Relaxed structures: LiInO2

The amount of Mn in strained LiInO2 was varied, by putting it in place of one Li atom in cells of 32 and 16 atoms. In each cell the atoms and the lattice normal to the strained plane relaxed.

Mn substituting for Li in LiInO2 (P4/nmm), under +1.5% of biaxial strain in the (001) plane (on the ordered crystal's own axes), 12.5% Mn, spin-polarized, relaxed in PBE+D3(BJ) (VASP):
{"group": "I-4m2", "cell": {"a": 6.747, "c": 16.846}, "sites": [["In", "8i", 0, 0.2473, 0.4254], ["In", "8i", 0, 0.251, 0.9245], ["Li", "2d", 0, 0.5, 0.75], ["Li", "4e", 0, 0, 0.2444], ["Li", "8h", 0.2387, 0.2613, 0.75], ["Mn", "2c", 0, 0.5, 0.25], ["O", "8i", 0, 0.2429, 0.3041], ["O", "8i", 0, 0.2472, 0.555], ["O", "8i", 0, 0.2517, 0.806], ["O", "8i", 0, 0.2539, 0.0539]]}

Mn substituting for Li in LiInO2 (P4/nmm), under +1.5% of biaxial strain in the (001) plane (on the ordered crystal's own axes), 25% Mn, spin-polarized, relaxed in PBE+D3(BJ) (VASP):
{"group": "I-42m", "cell": {"a": 4.771, "c": 17.085}, "sites": [["In", "8i", 0.2476, 0.2476, 0.176], ["Li", "2a", 0, 0, 0], ["Li", "4c", 0, 0.5, 0], ["Mn", "2b", 0, 0, 0.5], ["O", "8i", 0.2434, 0.2434, 0.0553], ["O", "8i", 0.2454, 0.2454, 0.3056]]}
